Relaxed structures: La2NTe

One point defect at a time was put into La2NTe: N vacancy; Te vacancy; N interstitial. The perfect cell has 32 atoms. Its lattice was held, and the atoms relaxed.

La2NTe (Cccm), relaxed in r2SCAN:
{"group": "Cccm", "cell": {"a": 5.887, "b": 13.366, "c": 5.95}, "sites": [["La", "8l", 0.2054, 0.0992, 0.5], ["N", "4a", 0, 0, 0.25], ["Te", "4e", 0.25, 0.25, 0]]}

La2NTe (Cccm), relaxed in PBEsol:
{"group": "Cccm", "cell": {"a": 5.737, "b": 13.095, "c": 5.876}, "sites": [["La", "8l", 0.2098, 0.1004, 0.5], ["N", "4a", 0, 0, 0.25], ["Te", "4e", 0.25, 0.25, 0]]}

A neutral N vacancy in La2NTe (Cccm), 32-atom cell, relaxed in r2SCAN:
{"group": "C2", "cell": {"a": 13.276, "b": 13.366, "c": 11.773, "beta": 116.32}, "sites": [["La", "4c", 0.1234, 0.4728, 0.7093], ["La", "4c", 0.1237, 0.2746, 0.9145], ["La", "4c", 0.1252, 0.7781, 0.1682], ["La", "4c", 0.1263, 0.9712, 0.9574], ["La", "4c", 0.1264, 0.2784, 0.4183], ["La", "4c", 0.1266, 0.4746, 0.2078], ["La", "4c", 0.1352, 0.982, 0.4584], ["La", "4c", 0.1363, 0.769, 0.6775], ["N", "2a", 0, 0.875, 0], ["N", "4c", 0.0041, 0.375, 0.2503], ["N", "4c", 0.2407, 0.876, 0.6208], ["N", "4c", 0.2483, 0.374, 0.8745], ["Te", "4c", 0.1216, 0.1231, 0.6843], ["Te", "4c", 0.1242, 0.6273, 0.4374], ["Te", "4c", 0.1248, 0.6261, 0.9381], ["Te", "4c", 0.1269, 0.1228, 0.1894]]}

A neutral N vacancy in La2NTe (Cccm), 32-atom cell, relaxed in PBEsol:
{"group": "C2", "cell": {"a": 13.077, "b": 13.095, "c": 11.473, "beta": 116.02}, "sites": [["La", "4c", 0.1235, 0.4739, 0.7072], ["La", "4c", 0.1235, 0.2734, 0.9168], ["La", "4c", 0.1251, 0.7767, 0.17], ["La", "4c", 0.126, 0.9729, 0.9553], ["La", "4c", 0.1271, 0.4762, 0.2067], ["La", "4c", 0.1271, 0.2767, 0.4201], ["La", "4c", 0.1335, 0.9829, 0.4557], ["La", "4c", 0.1342, 0.7679, 0.6782], ["N", "2a", 0, 0.8751, 0], ["N", "4c", 0.0043, 0.3749, 0.2503], ["N", "4c", 0.2396, 0.8759, 0.6206], ["N", "4c", 0.2484, 0.3741, 0.875], ["Te", "4c", 0.1213, 0.1241, 0.6841], ["Te", "4c", 0.1245, 0.6261, 0.4384], ["Te", "4c", 0.1248, 0.6255, 0.9384], ["Te", "4c", 0.1276, 0.1237, 0.1888]]}

A neutral Te vacancy in La2NTe (Cccm), 32-atom cell, relaxed in r2SCAN:
{"group": "P-1", "cell": {"a": 9.419, "b": 9.419, "c": 11.773, "alpha": 108.21, "beta": 108.21, "gamma": 90.39}, "sites": [["La", "2i", 0.0917, 0.8987, 0.3505], ["La", "2i", 0.0988, 0.901, 0.8543], ["La", "2i", 0.1525, 0.349, 0.9835], ["La", "2i", 0.1527, 0.346, 0.4779], ["La", "2i", 0.3479, 0.1492, 0.2694], ["La", "2i", 0.3486, 0.1543, 0.7761], ["La", "2i", 0.3989, 0.5921, 0.3936], ["La", "2i", 0.4006, 0.5982, 0.8966], ["N", "2i", 0.125, 0.1234, 0.3119], ["N", "2i", 0.1257, 0.1259, 0.8157], ["N", "2i", 0.3742, 0.3774, 0.9411], ["N", "2i", 0.3766, 0.372, 0.4368], ["Te", "1d", 0.5, 0, 0], ["Te", "2i", 0.007, 0.5049, 0.7535], ["Te", "2i", 0.2526, 0.7643, 0.6162], ["Te", "2i", 0.2633, 0.7523, 0.1415]]}

A neutral Te vacancy in La2NTe (Cccm), 32-atom cell, relaxed in PBEsol:
{"group": "P-1", "cell": {"a": 9.253, "b": 9.253, "c": 11.473, "alpha": 108.06, "beta": 108.06, "gamma": 90.08}, "sites": [["La", "2i", 0.0938, 0.8968, 0.3525], ["La", "2i", 0.0996, 0.8991, 0.8557], ["La", "2i", 0.1508, 0.348, 0.4801], ["La", "2i", 0.1511, 0.3502, 0.9854], ["La", "2i", 0.3492, 0.1533, 0.7734], ["La", "2i", 0.3511, 0.1467, 0.2696], ["La", "2i", 0.3966, 0.5927, 0.3914], ["La", "2i", 0.3993, 0.6, 0.8944], ["N", "2i", 0.1255, 0.1255, 0.8154], ["N", "2i", 0.1261, 0.1229, 0.3126], ["N", "2i", 0.3741, 0.377, 0.9405], ["N", "2i", 0.3776, 0.3713, 0.4378], ["Te", "1d", 0.5, 0, 0], ["Te", "2i", 0.0052, 0.5018, 0.7513], ["Te", "2i", 0.2518, 0.7591, 0.6196], ["Te", "2i", 0.2585, 0.7511, 0.1352]]}

A neutral N interstitial in La2NTe (Cccm), 32-atom cell, relaxed in r2SCAN:
{"group": "C2", "cell": {"a": 13.276, "b": 13.366, "c": 11.773, "beta": 116.32}, "sites": [["La", "4c", 0.1106, 0.7168, 0.9234], ["La", "4c", 0.1113, 0.5316, 0.189], ["La", "4c", 0.1226, 0.2292, 0.6636], ["La", "4c", 0.1235, 0.0206, 0.9587], ["La", "4c", 0.1257, 0.5262, 0.7107], ["La", "4c", 0.127, 0.7259, 0.4143], ["La", "4c", 0.1317, 0.0267, 0.4725], ["La", "4c", 0.1322, 0.2227, 0.1598], ["N", "2a", 0, 0.1219, 0], ["N", "2a", 0, 0.6233, 0], ["N", "2b", 0, 0.1274, 0.5], ["N", "4c", 0.0003, 0.6254, 0.2605], ["N", "4c", 0.2496, 0.6195, 0.8845], ["N", "4c", 0.2497, 0.6306, 0.3656], ["Te", "4c", 0.1247, 0.3667, 0.9297], ["Te", "4c", 0.1247, 0.8775, 0.6925], ["Te", "4c", 0.1251, 0.377, 0.4373], ["Te", "4c", 0.1259, 0.8799, 0.1915]]}

A neutral N interstitial in La2NTe (Cccm), 32-atom cell, relaxed in PBEsol:
{"group": "C2", "cell": {"a": 13.077, "b": 13.095, "c": 11.473, "beta": 116.02}, "sites": [["La", "4c", 0.1117, 0.7185, 0.9232], ["La", "4c", 0.1121, 0.5303, 0.1895], ["La", "4c", 0.1237, 0.2295, 0.6661], ["La", "4c", 0.1245, 0.0204, 0.9571], ["La", "4c", 0.1257, 0.5241, 0.7076], ["La", "4c", 0.1267, 0.7275, 0.4178], ["La", "4c", 0.1303, 0.0253, 0.4682], ["La", "4c", 0.1305, 0.2242, 0.163], ["N", "2a", 0, 0.1226, 0], ["N", "2a", 0, 0.6239, 0], ["N", "2b", 0, 0.1268, 0.5], ["N", "4c", 0.0002, 0.6253, 0.2624], ["N", "4c", 0.2494, 0.6301, 0.368], ["N", "4c", 0.2495, 0.6201, 0.8815], ["Te", "4c", 0.1244, 0.375, 0.4355], ["Te", "4c", 0.1248, 0.8768, 0.6908], ["Te", "4c", 0.1255, 0.8813, 0.1932], ["Te", "4c", 0.1258, 0.3674, 0.9313]]}
